Relaxed structures: Mn2FeGa

Superlattices of Mn2FeGa and Mn2FeAl were built with (100) interfaces. Each has n planes of Ga and then n of Al, and n was varied. Indices refer to the conventional cell of the ordered crystal (P4/mmm). On the tetragonal axes of the simpler crystal in which Fe and Ga aren't told apart, (100) is of the type {110}. Each stands free: its atoms and lattice relaxed, so the two kinds of layer share one in-plane lattice. The two pure crystals are given unstrained, in the same structure.

Mn2FeGa (P4/mmm), spin-polarized, relaxed in r2SCAN (VASP) (doubtful):
{"group": "P4/mmm", "cell": {"a": 3.835, "c": 3.644}, "sites": [["Fe", "1a", 0, 0, 0], ["Ga", "1c", 0.5, 0.5, 0], ["Mn", "2e", 0, 0.5, 0.5]]}

Mn4Fe2AlGa (Pmmm), 1 + 1 superlattice, spin-polarized, relaxed in PBEsol (our DFT code):
{"group": "Pmmm", "cell": {"a": 3.107, "b": 3.86, "c": 7.719}, "sites": [["Al", "1g", 0, 0.5, 0.5], ["Fe", "2q", 0, 0, 0.2509], ["Ga", "1e", 0, 0.5, 0], ["Mn", "1b", 0.5, 0, 0], ["Mn", "1d", 0.5, 0, 0.5], ["Mn", "2t", 0.5, 0.5, 0.2491]]}

Mn4Fe2AlGa (Pmmm), 2 + 2 superlattice, spin-polarized, relaxed in PBEsol (our DFT code):
{"group": "Pmmm", "cell": {"a": 3.11, "b": 3.858, "c": 15.433}, "sites": [["Al", "2r", 0, 0.5, 0.3749], ["Fe", "1a", 0, 0, 0], ["Fe", "1c", 0, 0, 0.5], ["Fe", "2q", 0, 0, 0.2504], ["Ga", "2r", 0, 0.5, 0.1248], ["Mn", "1f", 0.5, 0.5, 0], ["Mn", "1h", 0.5, 0.5, 0.5], ["Mn", "2s", 0.5, 0, 0.1251], ["Mn", "2s", 0.5, 0, 0.3751], ["Mn", "2t", 0.5, 0.5, 0.2494]]}
